Relaxed structures: MnPd2In

Films of MnPd2In with (110) faces were cut to different thicknesses. Each has the bulk's composition, and bare surfaces. The in-plane lattice was held at the bulk's, and all atoms relaxed.

MnPd2In (Fm-3m), spin-polarized, relaxed in r2SCAN:
{"group": "Fm-3m", "cell": {"a": 6.376}, "sites": [["In", "4b", 0, 0, 0.5], ["Mn", "4a", 0, 0, 0], ["Pd", "8c", 0.25, 0.25, 0.25]]}

The (110) surface of MnPd2In (Fm-3m), 4.5 Å film, spin-polarized, relaxed in r2SCAN:
8
Lattice="4.5085 0 0 0 6.376 0 0 0 15.2295" pbc="T T F"
In 2.254 0 6.283
Mn 2.254 3.188 6.478
Pd 0 1.584 6.659
Pd 0 4.792 6.659
Pd 2.254 1.604 8.57
Pd 2.254 4.772 8.57
Mn 0 0 8.752
In 0 3.188 8.946

The (110) surface of MnPd2In (Fm-3m), 4.5 Å film, spin-polarized, relaxed in PBEsol:
8
Lattice="4.459 0 0 0 6.306 0 0 0 15.2295" pbc="T T F"
In 2.229 0 6.277
Mn 2.229 3.153 6.549
Pd 0 1.599 6.651
Pd 0 4.707 6.651
Pd 2.229 1.554 8.578
Pd 2.229 4.752 8.578
Mn 0 0 8.681
In 0 3.153 8.953

The (110) surface of MnPd2In (Fm-3m), 6.7 Å film, spin-polarized, relaxed in r2SCAN:
12
Lattice="4.5085 0 0 0 6.376 0 0 0 17.459" pbc="T T F"
In 2.254 0 6.304
Mn 2.254 3.188 6.517
Pd 0 1.554 6.61
Pd 0 4.822 6.61
Mn 0 0 8.729
Pd 2.254 1.544 8.729
In 0 3.188 8.729
Pd 2.254 4.832 8.729
Pd 0 1.554 10.849
Pd 0 4.822 10.849
Mn 2.254 3.188 10.942
In 2.254 0 11.155

The (110) surface of MnPd2In (Fm-3m), 6.7 Å film, spin-polarized, relaxed in PBEsol:
12
Lattice="4.459 0 0 0 6.306 0 0 0 17.459" pbc="T T F"
In 2.229 0 6.307
Pd 0 1.543 6.623
Mn 2.229 3.153 6.572
Pd 0 4.762 6.623
Mn 0 0 8.729
Pd 2.229 1.508 8.729
In 0 3.153 8.729
Pd 2.229 4.798 8.729
Pd 0 1.543 10.836
Pd 0 4.762 10.836
Mn 2.229 3.153 10.887
In 2.229 0 11.152

The (110) surface of MnPd2In (Fm-3m), 8.9 Å film, spin-polarized, relaxed in r2SCAN:
16
Lattice="4.5085 0 0 0 6.376 0 0 0 19.6885" pbc="T T F"
In 2.254 0 6.273
Mn 2.254 3.188 6.492
Pd 0 1.539 6.609
Pd 0 4.837 6.609
Pd 2.254 1.56 8.693
In 0 3.188 8.734
Pd 2.254 4.816 8.693
Mn 0 0 8.758
Mn 2.254 3.188 10.931
In 2.254 0 10.955
Pd 0 1.628 10.995
Pd 0 4.748 10.995
Pd 2.254 1.649 13.08
Pd 2.254 4.727 13.08
Mn 0 0 13.197
In 0 3.188 13.416

The (110) surface of MnPd2In (Fm-3m), 8.9 Å film, spin-polarized, relaxed in PBEsol:
16
Lattice="4.459 0 0 0 6.306 0 0 0 19.6885" pbc="T T F"
In 2.229 0 6.287
Mn 2.229 3.153 6.543
Pd 0 1.537 6.638
Pd 0 4.769 6.638
Pd 2.229 1.537 8.688
Pd 2.229 4.769 8.688
Mn 0 0 8.761
In 0 3.153 8.762
In 2.229 0 10.926
Mn 2.229 3.153 10.927
Pd 0 1.616 11
Pd 0 4.69 11
Mn 0 0 13.145
Pd 2.229 1.616 13.051
Pd 2.229 4.69 13.051
In 0 3.153 13.401
